Be2ZnCd5S8 (C2)

This crystal was modelled from BeZn3S4 (I-42m) by replacing 83.3% of the Zn by Mg in an ordered pattern, then replacing Mg by Cd.

The geometry is from HSE06 (VASP, 450 eV cutoff) under symmetry constraints. Values from r2SCAN (VASP) and the machine-learned potential MACE-MPA-0 follow a separate relaxation.

Computing times, on virtual CPUs of a shared Intel Xeon server
Method | k-points | One run
HSE06 (VASP) | 2×2×2 | 4.2 min on 8 CPUs
r2SCAN (VASP) | 4×4×4 | 2.5 min on 16 CPUs
MACE-MPA-0 | n/a | under 1 s on 1 CPU
One run is the wall time to compute the 16-atom cell from scratch, at fixed geometry with those k-points, plus any analysis of its bands, orbitals and charges, which differs between methods. Semilocal runs correct the energies, forces and stresses of HSE06 (VASP) for a coarse k-mesh, and a single run's time leaves them out.

The formation energy's elemental references include the S8 molecule. The HSE06 k-mesh is coarse, which can put its gap about 0.1 eV off.

The crystal is monoclinic (C2). Its primitive cell in extended XYZ format, in Å:
16
Lattice="-2.7978 2.7971 -5.47 2.7978 -2.7971 -5.47 -5.5984 -5.597 0" pbc="T T T"
Be -5.561 -5.582 -5.468
Be -0.039 -5.61 -5.468
S -4.37 -6.817 -6.688
S -4.464 -1.298 -6.748
S -4.095 -3.942 -9.631
S -1.224 -1.215 -4.284
S -6.731 -4.301 -6.748
S -1.23 -4.376 -6.688
S -4.303 -4.453 -4.161
S -1.575 -1.584 -9.754
Cd -8.361 -2.784 -5.47
Cd -2.834 -2.814 -5.47
Cd -5.598 -2.799 -2.759
Cd -2.799 -0.001 -8.188
Cd -2.799 -0.001 -2.739
Zn -5.598 -2.799 -8.194

At 0 K, MACE-MPA-0 finds no imaginary vibration in a supercell of 64 atoms.

Property | Method and value
Band gap (eV) | HSE06 gives 2.88, r2SCAN gives 2.28
Formation energy (eV/atom) | HSE06 gives −0.841, r2SCAN gives −0.896, MACE-MPA-0 gives −0.740
Volume per atom (Å³) | HSE06 gives 21.41, r2SCAN gives 21.38, MACE-MPA-0 gives 21.75
Bulk modulus (GPa) | MACE-MPA-0 gives 59
Harmonic-mean electron mass (m_e) | r2SCAN gives 0.210

In HSE06 the gap is direct; the valence edge is mainly S p; the conduction edge is mainly S s and Cd s.